Computed properties of TaNbAsSb (Cm)

This crystal was modelled from Nb2AsP (Cm; itself made from NbP by substitution) by making a 1 + 1 superlattice of Nb and Ta (100) planes ({001} on the underlying tetragonal axes), then replacing P by Sb.

How was it computed?
The geometry is from r2SCAN (VASP, 520 eV cutoff) under symmetry constraints. Values from PBEsol (VASP) and the machine-learned potential PET-MAD-S 1.6 follow a separate relaxation.

Computing times, on virtual CPUs of a shared Intel Xeon server
Method | k-points | One run
r2SCAN (VASP) | 11×11×6 | 3.5 min on 12 CPUs
PBEsol (VASP) | 11×11×6 | 3 min on 4 CPUs
PET-MAD-S 1.6 | n/a | under 1 s on 1 CPU
One run is the wall time to compute the 8-atom cell from scratch, at fixed geometry with those k-points, plus any analysis of its bands, orbitals and charges, which differs between methods.

Where are the atoms?
{"space_group": "Cm (No. 8)", "abc_angstrom": [12.479, 3.57, 7.22], "angles": [90, 106.23, 90], "sites": [["Sb", "2a", 0.9184, 0, 0.9624], ["Sb", "2a", 0.1693, 0, 0.8354], ["As", "2a", 0.9176, 0, 0.4537], ["As", "2a", 0.1671, 0, 0.3375], ["Ta", "2a", 0.4926, 0, 0.724], ["Nb", "2a", 0.7521, 0, 0.6074], ["Ta", "2a", 0.5045, 0, 0.2685], ["Nb", "2a", 0.7479, 0, 0.1458]]}

Nb has 3 As at 2.60 to 2.64 and 3 Sb at 2.80 to 2.82 Å.

What does the calculation predict?
Property | r2SCAN | PBEsol | PET-MAD-S 1.6
Formation energy (eV/atom) | −0.396 | −0.382 | −0.383
Volume per atom (Å³) | 19.30 | 18.86 | 19.33
Bulk modulus (GPa) | n/a | n/a | 145

It has no band gap in r2SCAN.

What is known of its stability?
At 0 K, PET-MAD-S 1.6 finds no imaginary vibration in a supercell of 32 atoms.